Relaxed structures: LiCaCu4

Biaxial strain was applied to LiCaCu4 in the (100) plane. Positive strain is tensile. Indices refer to the conventional cell of the ordered crystal (Cmmm). On the hexagonal axes of the simpler crystal in which Li and Cu aren't told apart, (100) is of the type {11-20}. The atoms and the rest of the lattice relaxed, so that the only stress is the imposed one.

LiCaCu4 (Cmmm), relaxed in AM05 (SIESTA):
{"group": "Cmmm", "cell": {"a": 4.936, "b": 9.103, "c": 4.074}, "sites": [["Ca", "2a", 0, 0, 0], ["Cu", "4f", 0.25, 0.25, 0.5], ["Cu", "4i", 0, 0.3157, 0], ["Li", "2c", 0, 0.5, 0.5]]}

LiCaCu4 (Cmmm), +0.5% biaxial strain in the (100) plane, relaxed in PBE (GPAW):
{"group": "Cmmm", "cell": {"a": 5.016, "b": 9.297, "c": 4.195}, "sites": [["Ca", "2a", 0, 0, 0], ["Cu", "4f", 0.25, 0.25, 0.5], ["Cu", "4i", 0, 0.314, 0], ["Li", "2c", 0, 0.5, 0.5]]}

LiCaCu4 (Cmmm), +0.5% biaxial strain in the (100) plane, relaxed in AM05 (SIESTA):
{"group": "Cmmm", "cell": {"a": 4.917, "b": 9.149, "c": 4.094}, "sites": [["Ca", "2a", 0, 0, 0], ["Cu", "4f", 0.25, 0.25, 0.5], ["Cu", "4i", 0, 0.3142, 0], ["Li", "2c", 0, 0.5, 0.5]]}

LiCaCu4 (Cmmm), +1% biaxial strain in the (100) plane, relaxed in PBE (GPAW):
{"group": "Cmmm", "cell": {"a": 4.998, "b": 9.344, "c": 4.216}, "sites": [["Ca", "2a", 0, 0, 0], ["Cu", "4f", 0.25, 0.25, 0.5], ["Cu", "4i", 0, 0.3126, 0], ["Li", "2c", 0, 0.5, 0.5]]}

LiCaCu4 (Cmmm), +1% biaxial strain in the (100) plane, relaxed in AM05 (SIESTA):
{"group": "Cmmm", "cell": {"a": 4.896, "b": 9.195, "c": 4.115}, "sites": [["Ca", "2a", 0, 0, 0], ["Cu", "4f", 0.25, 0.25, 0.5], ["Cu", "4i", 0, 0.3126, 0], ["Li", "2c", 0, 0.5, 0.5]]}

LiCaCu4 (Cmmm), +1.5% biaxial strain in the (100) plane, relaxed in PBE (GPAW):
{"group": "Cmmm", "cell": {"a": 4.981, "b": 9.39, "c": 4.237}, "sites": [["Ca", "2a", 0, 0, 0], ["Cu", "4f", 0.25, 0.25, 0.5], ["Cu", "4i", 0, 0.3111, 0], ["Li", "2c", 0, 0.5, 0.5]]}

LiCaCu4 (Cmmm), +1.5% biaxial strain in the (100) plane, relaxed in AM05 (SIESTA):
{"group": "Cmmm", "cell": {"a": 4.879, "b": 9.24, "c": 4.135}, "sites": [["Ca", "2a", 0, 0, 0], ["Cu", "4f", 0.25, 0.25, 0.5], ["Cu", "4i", 0, 0.3112, 0], ["Li", "2c", 0, 0.5, 0.5]]}

LiCaCu4 (Cmmm), +1.5% biaxial strain in the (100) plane, other dimensions held, relaxed in PBE (GPAW):
{"group": "Cmmm", "cell": {"a": 5.035, "b": 9.39, "c": 4.237}, "sites": [["Ca", "2a", 0, 0, 0], ["Cu", "4f", 0.25, 0.25, 0.5], ["Cu", "4i", 0, 0.3113, 0], ["Li", "2c", 0, 0.5, 0.5]]}

LiCaCu4 (Cmmm), +1.5% biaxial strain in the (100) plane, other dimensions held, relaxed in AM05 (SIESTA):
{"group": "Cmmm", "cell": {"a": 4.936, "b": 9.24, "c": 4.135}, "sites": [["Ca", "2a", 0, 0, 0], ["Cu", "4f", 0.25, 0.25, 0.5], ["Cu", "4i", 0, 0.3116, 0], ["Li", "2c", 0, 0.5, 0.5]]}
